Crystal record: CoAgRu (I4mm)

This crystal was derived from CoAgCu (Imm2; itself made from Ag by substitution) by replacing Cu by Ru.

We optimised the atoms and lattice with plane-wave PBEsol in VASP, keeping the symmetry. For comparison we relaxed it with the machine-learned potential SevenNet-0.

Computing times, on virtual CPUs of a shared server
Method | k-points | One run
PBEsol (VASP) | 15×15×15 | 8.5 min on 4 CPUs
SevenNet-0 | n/a | under 1 s on 1 CPU
One run is the wall time to compute the 3-atom cell from scratch, at fixed geometry with those k-points, plus any analysis of its bands, orbitals and charges, which differs between methods.

The cell's proportions changed by 86% as it relaxed. The density of states is a broadened average over interpolated bands, and can be 20% or more from the value at the Fermi level itself. The Fermi velocity is from interpolated bands, which at times puts it 10 to 20% too low. The spins were started parallel, and another order may lie lower.

data_CoAgRu
_symmetry_space_group_name_H-M 'I4mm'
_symmetry_Int_Tables_number 107
_cell_length_a 2.657
_cell_length_b 2.657
_cell_length_c 11.365
_cell_angle_alpha 90
_cell_angle_beta 90
_cell_angle_gamma 90
loop_
_atom_site_label
_atom_site_fract_x
_atom_site_fract_y
_atom_site_fract_z
Co1 0 0 0.3198
Ru1 0 0 0.6855
Ag1 0 0 0.9946

At 0 K, SevenNet-0 finds almost no stiffness against one strain. In PBEsol it is unstable against its elements.

Property | PBEsol | SevenNet-0
Formation energy (eV/atom) | 0.354 | 0.285
Spin moment per atom (μB) | 0.06 | n/a
Volume per atom (Å³) | 13.38 | 14.38
Density of states at E_F (states/eV per atom) | 1.14 | n/a
Mean Fermi velocity (10⁵ m/s) | 2.8 | n/a

It has no band gap in PBEsol, and the states at the Fermi level are mainly Co d and Ru d.